Relaxed structures: Sn3Ge3Si8

One point defect at a time was put into Sn3Ge3Si8: Ge vacancy (site 1 of 3); Ge vacancy (site 2 of 3); Sn vacancy (site 1 of 3). The perfect cell has 42 atoms. Its lattice was held, and the atoms relaxed.

Sn3Ge3Si8 (R3m), relaxed in r2SCAN:
{"group": "R3m", "cell": {"a": 4.054, "c": 69.718}, "sites": [["Ge", "3a", 0, 0, 0.0696], ["Ge", "3a", 0, 0, 0.1761], ["Ge", "3a", 0, 0, 0.6466], ["Si", "3a", 0, 0, 0.0349], ["Si", "3a", 0, 0, 0.3242], ["Si", "3a", 0, 0, 0.358], ["Si", "3a", 0, 0, 0.4985], ["Si", "3a", 0, 0, 0.6122], ["Si", "3a", 0, 0, 0.7471], ["Si", "3a", 0, 0, 0.7807], ["Si", "3a", 0, 0, 0.8946], ["Sn", "3a", 0, 0, 0.2141], ["Sn", "3a", 0, 0, 0.4613], ["Sn", "3a", 0, 0, 0.9317]]}

Sn3Ge3Si8 (R3m), relaxed in PBEsol:
{"group": "R3m", "cell": {"a": 4.045, "c": 69.528}, "sites": [["Ge", "3a", 0, 0, 0.3532], ["Ge", "3a", 0, 0, 0.824], ["Ge", "3a", 0, 0, 0.9305], ["Si", "3a", 0, 0, 0.1053], ["Si", "3a", 0, 0, 0.2194], ["Si", "3a", 0, 0, 0.253], ["Si", "3a", 0, 0, 0.3876], ["Si", "3a", 0, 0, 0.5015], ["Si", "3a", 0, 0, 0.6419], ["Si", "3a", 0, 0, 0.6757], ["Si", "3a", 0, 0, 0.9651], ["Sn", "3a", 0, 0, 0.0683], ["Sn", "3a", 0, 0, 0.5388], ["Sn", "3a", 0, 0, 0.786]]}

A neutral Ge vacancy (site 1 of 3) in Sn3Ge3Si8 (R3m), 42-atom cell, relaxed in r2SCAN:
41
Lattice="6.0806 -3.5107 0 6.0806 3.5107 0 -2.0269 1.1702 23.2392" pbc="T T T"
Si 8.085 -2.295 0.52
Si 6.083 1.169 0.535
Si 10.084 1.166 0.52
Ge 6.047 -1.167 1.307
Ge 2.007 -1.143 1.307
Ge 4.043 2.347 1.309
Si 2.016 -1.153 3.726
Si 6.06 -1.169 3.726
Si 4.049 2.343 3.727
Sn 4.044 0.007 4.734
Sn 8.096 0.007 4.707
Sn 6.07 3.516 4.734
Si 4.058 0.001 7.341
Si 8.107 0 7.32
Si 6.081 3.507 7.341
Sn 2.029 1.174 8.325
Sn 6.088 1.166 8.336
Sn 10.132 1.167 8.325
Ge 2.039 1.165 11.007
Ge 6.097 1.161 11.023
Ge 10.145 1.163 11.007
Si 2.048 -1.17 11.794
Si 6.091 -1.188 11.794
Si 4.066 2.333 11.783
Sn 2.064 -1.17 14.429
Sn 6.099 -1.202 14.429
Sn 4.09 2.32 14.412
Si 8.119 -0.007 15.42
Si 4.113 0.004 15.479
Si 6.107 3.457 15.479
Si 8.11 -0.002 17.739
Si 4.142 0.023 17.82
Si 6.105 3.423 17.82
Ge 2.048 1.162 18.385
Ge 10.152 1.156 18.385
Si 6.021 1.205 20.446
Si 1.997 1.192 20.774
Si 10.101 1.185 20.774
Si 6.047 -1.113 21.382
Si 4.044 2.346 21.403
Si 8.041 2.341 21.382

A neutral Ge vacancy (site 1 of 3) in Sn3Ge3Si8 (R3m), 42-atom cell, relaxed in PBEsol:
41
Lattice="6.0671 -3.5029 0 6.0671 3.5029 0 -2.0224 1.1676 23.176" pbc="T T T"
Si 8.088 -2.281 0.416
Si 6.112 1.142 0.419
Si 10.064 1.142 0.416
Ge 6.044 -1.181 1.226
Ge 2.022 -1.141 1.226
Ge 4.065 2.324 1.226
Si 6.052 -1.179 3.657
Si 2.025 -1.148 3.657
Si 4.061 2.326 3.657
Sn 4.048 0.001 4.713
Sn 8.089 0 4.662
Sn 6.068 3.5 4.713
Si 4.051 0.003 7.328
Si 8.085 0.003 7.291
Si 6.067 3.496 7.328
Sn 2.023 1.176 8.329
Sn 10.105 1.163 8.329
Sn 6.075 1.163 8.357
Ge 2.022 1.17 11.021
Ge 10.11 1.166 11.021
Ge 6.069 1.167 11.062
Si 2.036 -1.158 11.834
Si 6.065 -1.184 11.834
Si 4.032 2.342 11.833
Sn 2.051 -1.151 14.478
Sn 6.067 -1.201 14.478
Sn 4.022 2.348 14.476
Si 4.102 0.031 15.557
Si 8.039 0.029 15.55
Si 6.069 3.438 15.557
Si 4.203 0.091 17.919
Si 7.938 0.088 17.911
Si 6.068 3.321 17.919
Ge 4.045 -2.335 18.346
Ge 2.023 1.167 18.346
Si 6.062 1.171 19.786
Si 4.042 -2.334 20.732
Si 2.02 1.169 20.732
Si 6.065 -1.079 21.21
Si 4.115 2.294 21.212
Si 8.012 2.293 21.21
